Relaxed structures: PdNiSi

A uniaxial stress strained PdNiSi along [0001]. Positive strain is tensile. Indices refer to the conventional cell of the ordered crystal (P-62m). The atoms and the rest of the lattice relaxed, so that the only stress is the imposed one.

PdNiSi (P-62m), +1.5% uniaxial strain along [0001], relaxed in PBEsol (VASP):
{"group": "P-62m", "cell": {"a": 6.053, "c": 3.496}, "sites": [["Ni", "3f", 0, 0.2525, 0], ["Pd", "3g", 0, 0.5983, 0.5], ["Si", "1b", 0, 0, 0.5], ["Si", "2c", "1/3", "2/3", 0]]}

PdNiSi (P-62m), +3% uniaxial strain along [0001], relaxed in PBEsol (VASP):
{"group": "P-62m", "cell": {"a": 6.016, "c": 3.548}, "sites": [["Ni", "3f", 0, 0.2513, 0], ["Pd", "3g", 0, 0.5969, 0.5], ["Si", "1b", 0, 0, 0.5], ["Si", "2c", "1/3", "2/3", 0]]}

PdNiSi (P-62m), +4.5% uniaxial strain along [0001], relaxed in PBEsol (VASP):
{"group": "P-62m", "cell": {"a": 5.981, "c": 3.6}, "sites": [["Ni", "3f", 0, 0.2503, 0], ["Pd", "3g", 0, 0.5956, 0.5], ["Si", "1b", 0, 0, 0.5], ["Si", "2c", "1/3", "2/3", 0]]}

PdNiSi (P-62m), +4.5% uniaxial strain along [0001], other dimensions held, relaxed in PBEsol (VASP):
{"group": "P-62m", "cell": {"a": 6.094, "c": 3.6}, "sites": [["Ni", "3f", 0, 0.2518, 0], ["Pd", "3g", 0, 0.5983, 0.5], ["Si", "1b", 0, 0, 0.5], ["Si", "2c", "1/3", "2/3", 0]]}
